Relaxed structures from a DFT study of ZnTe (F-43m)

They can include metastable forms, forms that only their symmetry keeps from distorting, and reference structures, such as a clean host or a free molecule. Many lattices were held, and may come from another functional.

The perfect crystal (ZnTe), relaxed in r2SCAN with the lattice free:
{"group": "F-43m", "cell": {"a": 6.114}, "sites": [["Te", "4d", 0.25, 0.25, 0.75], ["Zn", "4a", 0, 0, 0]]}

The perfect crystal (ZnTe), relaxed in PBEsol with the lattice free:
{"group": "F-43m", "cell": {"a": 6.071}, "sites": [["Te", "4d", 0.25, 0.25, 0.75], ["Zn", "4a", 0, 0, 0]]}
